Computed properties of BaAu2GaAl (P4/nmm)

The starting structure is a calculated one from the Open Quantum Materials Database.

The geometry is from r2SCAN (our DFT code, 500 eV cutoff) under symmetry constraints. Single-point runs followed with the hybrid HSE06 (our DFT code). Values from PBEsol (our DFT code) and the machine-learned potential MACE-MPA-0 follow a separate relaxation.

Computing times, on virtual CPUs of a shared AMD EPYC server
Method | k-points | One run
r2SCAN (our DFT code) | 7×7×3 | 52 s on 1 CPU
r2SCAN (VASP) | 7×7×3 | not given
PBEsol (our DFT code) | 7×7×3 | 32 s on 1 CPU
r2SCAN+SOC (our DFT code) | 7×7×3 | 87 s on 2 CPUs
OFR2 (VASP) | 7×7×3 | not given
HSE06 (our DFT code) | 7×7×3 | 58 s on 6 CPUs
HISS (our DFT code) | 7×7×3 | 51 s on 6 CPUs
MACE-MPA-0 | n/a | under 1 s on 1 CPU
One run is the wall time to compute the 10-atom cell from scratch, at fixed geometry with those k-points, plus any analysis of its bands, orbitals and charges, which differs between methods.

HSE06 tends to make a metal's bands too wide and its moments too large, so a GGA is often nearer to measurement. The density of states is a broadened average over interpolated bands, and can be 20% or more from the value at the Fermi level itself.

Property | Method and value
Formation energy (eV/atom) | r2SCAN gives −0.636, PBEsol gives −0.610, MACE-MPA-0 gives −0.595
Volume per atom (Å³) | r2SCAN gives 22.77, PBEsol gives 22.10, MACE-MPA-0 gives 23.54
Bulk modulus (GPa) | MACE-MPA-0 gives 58
Density of states at E_F (states/eV per atom) | r2SCAN gives 0.55, HSE06 gives 0.49, PBEsol gives 0.57

It has no band gap in r2SCAN. It has none in HSE06 or HISS either.

At 0 K, MACE-MPA-0 finds no imaginary vibration in a supercell of 40 atoms.

The crystal is tetragonal (P4/nmm). Its primitive cell in extended XYZ format, in Å:
10
Lattice="4.6674 0 0 0 4.6674 0 0 0 10.4543" pbc="T T T"
Al 2.334 0 9.233
Al 0 2.334 1.221
Ga 0 0 5.227
Ga 2.334 2.334 5.227
Ba 2.334 0 2.681
Ba 0 2.334 7.774
Au 0 0 0
Au 2.334 2.334 0
Au 2.334 0 6.605
Au 0 2.334 3.85